RuPt3Ni2 (C2/m)

RuPt3Ni2 was derived from RuRh3Co2 (C2/m; itself made from Rh by substitution) by replacing Co by Ni, then replacing Rh by Pt.

How was it computed?
VASP relaxed the cell in PBEsol, with PBE PAW potentials (Ni, Ru_pv, Pt), a 450 eV cutoff, Gaussian smearing of 0.1 eV. A copy was also relaxed with the machine-learned potential SevenNet-0.

Computing times, on virtual CPUs of a shared server
Method | k-points | One run
PBEsol (VASP) | 9×9×8 | 3.6 min on 4 CPUs
SevenNet-0 | n/a | under 1 s on 1 CPU
One run is the wall time to compute the 6-atom cell from scratch, at fixed geometry with those k-points, plus any analysis of its bands, orbitals and charges, which differs between methods.

The density of states is a broadened average over interpolated bands, and can be 20% or more from the value at the Fermi level itself. Bulk RuPt3Ni2 was computed with parallel spins. At its relaxed geometry under PBEsol, one antiparallel start ends within 15 meV per magnetic atom, so the true order is left open. The k-mesh alone can make changes of about 3% in the density of states, so its trend here is hardly resolved.

Where are the atoms?
data_RuPt3Ni2
_symmetry_space_group_name_H-M 'C2/m'
_symmetry_Int_Tables_number 12
_cell_length_a 4.643
_cell_length_b 8.008
_cell_length_c 4.58
_cell_angle_alpha 90
_cell_angle_beta 109.65
_cell_angle_gamma 90
loop_
_atom_site_label
_atom_site_fract_x
_atom_site_fract_y
_atom_site_fract_z
Ni1 0 0.3391 0
Ru1 0 0.5 0.5
Pt1 0 0 0
Pt2 0 0.1704 0.5

What does the calculation predict?
Property | PBEsol | SevenNet-0
Formation energy (eV/atom) | 0.010 | 0.010
Spin moment per atom (μB) | 0.30 | n/a
Volume per atom (Å³) | 13.37 | 13.82
Bulk modulus (GPa) | n/a | 253
Density of states within 0.4 eV of E_F (states/eV per atom) | 1.50 | n/a

It has no band gap in PBEsol, and the states at the Fermi level are mainly Ni d, Pt d and Ru d.

What is known of its stability?
At 0 K, SevenNet-0 finds no imaginary vibration in a supercell of 48 atoms.